Relaxed structures: LiH

Biaxial strain was applied to LiH in the (0001) plane. Positive strain is tensile. The atoms and the rest of the lattice relaxed, so that the only stress is the imposed one.

LiH (R3m), relaxed in BEEF-vdW (VASP):
{"group": "R3m", "cell": {"a": 2.784, "c": 14.577}, "sites": [["H", "3a", 0, 0, 0.4131], ["H", "3a", 0, 0, 0.5857], ["Li", "3a", 0, 0, 0.829], ["Li", "3a", 0, 0, 0.9997]]}

LiH (R3m), relaxed in LDA (GPAW):
{"group": "R3m", "cell": {"a": 2.729, "c": 14.363}, "sites": [["H", "3a", 0, 0, 0.4144], ["H", "3a", 0, 0, 0.5871], ["Li", "3a", 0, 0, 0.0001], ["Li", "3a", 0, 0, 0.171]]}

LiH (R3m), relaxed in r2SCAN+D4 (our DFT code):
{"group": "R3m", "cell": {"a": 2.774, "c": 14.558}, "sites": [["H", "3a", 0, 0, 0.4144], ["H", "3a", 0, 0, 0.587], ["Li", "3a", 0, 0, 0.0002], ["Li", "3a", 0, 0, 0.1709]]}

LiH (R3m), relaxed in HSE06 (our DFT code):
{"group": "R3m", "cell": {"a": 2.775, "c": 14.568}, "sites": [["H", "3a", 0, 0, 0.413], ["H", "3a", 0, 0, 0.5856], ["Li", "3a", 0, 0, 0.8291], ["Li", "3a", 0, 0, 0.9998]]}

LiH (R3m), relaxed in TPSSh (VASP):
{"group": "R3m", "cell": {"a": 2.735, "c": 14.392}, "sites": [["H", "3a", 0, 0, 0.4127], ["H", "3a", 0, 0, 0.5853], ["Li", "3a", 0, 0, 0.8298], ["Li", "3a", 0, 0, 0.9997]]}

LiH (R3m), relaxed in rev-vdW-DF2 (CP2K):
{"group": "R3m", "cell": {"a": 2.792, "c": 14.659}, "sites": [["H", "3a", 0, 0, 0.4131], ["H", "3a", 0, 0, 0.5857], ["Li", "3a", 0, 0, 0.8289], ["Li", "3a", 0, 0, 0.9998]]}

LiH (R3m), -1.5% biaxial strain in the (0001) plane, relaxed in r2SCAN (our DFT code):
{"group": "R3m", "cell": {"a": 2.746, "c": 14.58}, "sites": [["H", "3a", 0, 0, 0.4147], ["H", "3a", 0, 0, 0.5869], ["Li", "3a", 0, 0, 0.0003], ["Li", "3a", 0, 0, 0.1706]]}

LiH (R3m), -1.5% biaxial strain in the (0001) plane, relaxed in PBEsol (our DFT code):
{"group": "R3m", "cell": {"a": 2.726, "c": 14.522}, "sites": [["H", "3a", 0, 0, 0.4146], ["H", "3a", 0, 0, 0.587], ["Li", "3a", 0, 0, 0.0002], ["Li", "3a", 0, 0, 0.1707]]}

LiH (R3m), -1.5% biaxial strain in the (0001) plane, relaxed in BEEF-vdW (VASP):
{"group": "R3m", "cell": {"a": 2.742, "c": 14.553}, "sites": [["H", "3a", 0, 0, 0.4143], ["H", "3a", 0, 0, 0.5865], ["Li", "3a", 0, 0, 0.0006], ["Li", "3a", 0, 0, 0.1711]]}

LiH (R3m), -1.5% biaxial strain in the (0001) plane, relaxed in LDA (GPAW):
{"group": "R3m", "cell": {"a": 2.688, "c": 14.34}, "sites": [["H", "3a", 0, 0, 0.413], ["H", "3a", 0, 0, 0.5853], ["Li", "3a", 0, 0, 0.8293], ["Li", "3a", 0, 0, 0.9998]]}

LiH (R3m), -1.5% biaxial strain in the (0001) plane, relaxed in r2SCAN+D4 (our DFT code):
{"group": "R3m", "cell": {"a": 2.732, "c": 14.513}, "sites": [["H", "3a", 0, 0, 0.4131], ["H", "3a", 0, 0, 0.5853], ["Li", "3a", 0, 0, 0.8294], ["Li", "3a", 0, 0, 0.9997]]}

LiH (R3m), -1.5% biaxial strain in the (0001) plane, relaxed in HSE06 (our DFT code):
{"group": "R3m", "cell": {"a": 2.733, "c": 14.531}, "sites": [["H", "3a", 0, 0, 0.4147], ["H", "3a", 0, 0, 0.587], ["Li", "3a", 0, 0, 0.0003], ["Li", "3a", 0, 0, 0.1706]]}

LiH (R3m), -1.5% biaxial strain in the (0001) plane, relaxed in TPSSh (VASP):
{"group": "R3m", "cell": {"a": 2.693, "c": 14.362}, "sites": [["H", "3a", 0, 0, 0.4148], ["H", "3a", 0, 0, 0.5871], ["Li", "3a", 0, 0, 0.0005], ["Li", "3a", 0, 0, 0.1701]]}

LiH (R3m), -1.5% biaxial strain in the (0001) plane, relaxed in rev-vdW-DF2 (CP2K):
{"group": "R3m", "cell": {"a": 2.751, "c": 14.619}, "sites": [["H", "3a", 0, 0, 0.4132], ["H", "3a", 0, 0, 0.5854], ["Li", "3a", 0, 0, 0.8292], ["Li", "3a", 0, 0, 0.9997]]}

LiH (R3m), -3% biaxial strain in the (0001) plane, relaxed in r2SCAN (our DFT code):
{"group": "R3m", "cell": {"a": 2.704, "c": 14.538}, "sites": [["H", "3a", 0, 0, 0.415], ["H", "3a", 0, 0, 0.5869], ["Li", "3a", 0, 0, 0.0003], ["Li", "3a", 0, 0, 0.1704]]}

LiH (R3m), -3% biaxial strain in the (0001) plane, relaxed in PBEsol (our DFT code):
{"group": "R3m", "cell": {"a": 2.685, "c": 14.491}, "sites": [["H", "3a", 0, 0, 0.4149], ["H", "3a", 0, 0, 0.5869], ["Li", "3a", 0, 0, 0.0002], ["Li", "3a", 0, 0, 0.1705]]}

LiH (R3m), -3% biaxial strain in the (0001) plane, relaxed in BEEF-vdW (VASP):
{"group": "R3m", "cell": {"a": 2.7, "c": 14.509}, "sites": [["H", "3a", 0, 0, 0.4134], ["H", "3a", 0, 0, 0.5853], ["Li", "3a", 0, 0, 0.8293], ["Li", "3a", 0, 0, 0.9995]]}

LiH (R3m), -3% biaxial strain in the (0001) plane, relaxed in LDA (GPAW):
{"group": "R3m", "cell": {"a": 2.647, "c": 14.319}, "sites": [["H", "3a", 0, 0, 0.415], ["H", "3a", 0, 0, 0.5869], ["Li", "3a", 0, 0, 0.0002], ["Li", "3a", 0, 0, 0.1704]]}

LiH (R3m), -3% biaxial strain in the (0001) plane, relaxed in r2SCAN+D4 (our DFT code):
{"group": "R3m", "cell": {"a": 2.691, "c": 14.47}, "sites": [["H", "3a", 0, 0, 0.4149], ["H", "3a", 0, 0, 0.5869], ["Li", "3a", 0, 0, 0.0003], ["Li", "3a", 0, 0, 0.1704]]}

LiH (R3m), -3% biaxial strain in the (0001) plane, relaxed in HSE06 (our DFT code):
{"group": "R3m", "cell": {"a": 2.692, "c": 14.495}, "sites": [["H", "3a", 0, 0, 0.4131], ["H", "3a", 0, 0, 0.5851], ["Li", "3a", 0, 0, 0.8296], ["Li", "3a", 0, 0, 0.9997]]}

LiH (R3m), -3% biaxial strain in the (0001) plane, relaxed in TPSSh (VASP):
{"group": "R3m", "cell": {"a": 2.652, "c": 14.341}, "sites": [["H", "3a", 0, 0, 0.413], ["H", "3a", 0, 0, 0.585], ["Li", "3a", 0, 0, 0.83], ["Li", "3a", 0, 0, 0.9994]]}

LiH (R3m), -3% biaxial strain in the (0001) plane, relaxed in rev-vdW-DF2 (CP2K):
{"group": "R3m", "cell": {"a": 2.709, "c": 14.58}, "sites": [["H", "3a", 0, 0, 0.4149], ["H", "3a", 0, 0, 0.5868], ["Li", "3a", 0, 0, 0.0003], ["Li", "3a", 0, 0, 0.1705]]}

LiH (R3m), -4.5% biaxial strain in the (0001) plane, relaxed in r2SCAN (our DFT code):
{"group": "R3m", "cell": {"a": 2.662, "c": 14.498}, "sites": [["H", "3a", 0, 0, 0.4152], ["H", "3a", 0, 0, 0.5868], ["Li", "3a", 0, 0, 0.0004], ["Li", "3a", 0, 0, 0.1701]]}

LiH (R3m), -4.5% biaxial strain in the (0001) plane, relaxed in PBEsol (our DFT code):
{"group": "R3m", "cell": {"a": 2.643, "c": 14.461}, "sites": [["H", "3a", 0, 0, 0.4152], ["H", "3a", 0, 0, 0.5868], ["Li", "3a", 0, 0, 0.0003], ["Li", "3a", 0, 0, 0.1702]]}

LiH (R3m), -4.5% biaxial strain in the (0001) plane, relaxed in BEEF-vdW (VASP):
{"group": "R3m", "cell": {"a": 2.659, "c": 14.468}, "sites": [["H", "3a", 0, 0, 0.4134], ["H", "3a", 0, 0, 0.585], ["Li", "3a", 0, 0, 0.8297], ["Li", "3a", 0, 0, 0.9995]]}

LiH (R3m), -4.5% biaxial strain in the (0001) plane, relaxed in LDA (GPAW):
{"group": "R3m", "cell": {"a": 2.606, "c": 14.3}, "sites": [["H", "3a", 0, 0, 0.4132], ["H", "3a", 0, 0, 0.5847], ["Li", "3a", 0, 0, 0.8298], ["Li", "3a", 0, 0, 0.9997]]}

LiH (R3m), -4.5% biaxial strain in the (0001) plane, relaxed in r2SCAN+D4 (our DFT code):
{"group": "R3m", "cell": {"a": 2.649, "c": 14.428}, "sites": [["H", "3a", 0, 0, 0.4152], ["H", "3a", 0, 0, 0.5868], ["Li", "3a", 0, 0, 0.0004], ["Li", "3a", 0, 0, 0.1702]]}

LiH (R3m), -4.5% biaxial strain in the (0001) plane, relaxed in HSE06 (our DFT code):
{"group": "R3m", "cell": {"a": 2.65, "c": 14.46}, "sites": [["H", "3a", 0, 0, 0.4132], ["H", "3a", 0, 0, 0.5848], ["Li", "3a", 0, 0, 0.8299], ["Li", "3a", 0, 0, 0.9996]]}

LiH (R3m), -4.5% biaxial strain in the (0001) plane, relaxed in TPSSh (VASP):
{"group": "R3m", "cell": {"a": 2.611, "c": 14.317}, "sites": [["H", "3a", 0, 0, 0.4132], ["H", "3a", 0, 0, 0.5849], ["Li", "3a", 0, 0, 0.8301], ["Li", "3a", 0, 0, 0.9993]]}

LiH (R3m), -4.5% biaxial strain in the (0001) plane, relaxed in rev-vdW-DF2 (CP2K):
{"group": "R3m", "cell": {"a": 2.667, "c": 14.542}, "sites": [["H", "3a", 0, 0, 0.4152], ["H", "3a", 0, 0, 0.5867], ["Li", "3a", 0, 0, 0.0004], ["Li", "3a", 0, 0, 0.1703]]}

LiH (R3m), -4.5% biaxial strain in the (0001) plane, other dimensions held, relaxed in r2SCAN (our DFT code):
{"group": "R3m", "cell": {"a": 2.662, "c": 14.623}, "sites": [["H", "3a", 0, 0, 0.4153], ["H", "3a", 0, 0, 0.5867], ["Li", "3a", 0, 0, 0.0004], ["Li", "3a", 0, 0, 0.1701]]}

LiH (R3m), -4.5% biaxial strain in the (0001) plane, other dimensions held, relaxed in PBEsol (our DFT code):
{"group": "R3m", "cell": {"a": 2.643, "c": 14.555}, "sites": [["H", "3a", 0, 0, 0.4152], ["H", "3a", 0, 0, 0.5868], ["Li", "3a", 0, 0, 0.0003], ["Li", "3a", 0, 0, 0.1702]]}

LiH (R3m), -4.5% biaxial strain in the (0001) plane, other dimensions held, relaxed in BEEF-vdW (VASP):
{"group": "R3m", "cell": {"a": 2.659, "c": 14.577}, "sites": [["H", "3a", 0, 0, 0.4135], ["H", "3a", 0, 0, 0.5849], ["Li", "3a", 0, 0, 0.8296], ["Li", "3a", 0, 0, 0.9994]]}

LiH (R3m), -4.5% biaxial strain in the (0001) plane, other dimensions held, relaxed in LDA (GPAW):
{"group": "R3m", "cell": {"a": 2.606, "c": 14.363}, "sites": [["H", "3a", 0, 0, 0.4133], ["H", "3a", 0, 0, 0.5847], ["Li", "3a", 0, 0, 0.8298], ["Li", "3a", 0, 0, 0.9997]]}

LiH (R3m), -4.5% biaxial strain in the (0001) plane, other dimensions held, relaxed in r2SCAN+D4 (our DFT code):
{"group": "R3m", "cell": {"a": 2.649, "c": 14.558}, "sites": [["H", "3a", 0, 0, 0.4153], ["H", "3a", 0, 0, 0.5867], ["Li", "3a", 0, 0, 0.0004], ["Li", "3a", 0, 0, 0.1701]]}

LiH (R3m), -4.5% biaxial strain in the (0001) plane, other dimensions held, relaxed in HSE06 (our DFT code):
{"group": "R3m", "cell": {"a": 2.65, "c": 14.567}, "sites": [["H", "3a", 0, 0, 0.4133], ["H", "3a", 0, 0, 0.5847], ["Li", "3a", 0, 0, 0.8299], ["Li", "3a", 0, 0, 0.9996]]}

LiH (R3m), -4.5% biaxial strain in the (0001) plane, other dimensions held, relaxed in TPSSh (VASP):
{"group": "R3m", "cell": {"a": 2.611, "c": 14.389}, "sites": [["H", "3a", 0, 0, 0.4132], ["H", "3a", 0, 0, 0.5849], ["Li", "3a", 0, 0, 0.8302], ["Li", "3a", 0, 0, 0.9993]]}

LiH (R3m), -4.5% biaxial strain in the (0001) plane, other dimensions held, relaxed in rev-vdW-DF2 (CP2K):
{"group": "R3m", "cell": {"a": 2.667, "c": 14.659}, "sites": [["H", "3a", 0, 0, 0.4153], ["H", "3a", 0, 0, 0.5867], ["Li", "3a", 0, 0, 0.0004], ["Li", "3a", 0, 0, 0.1702]]}
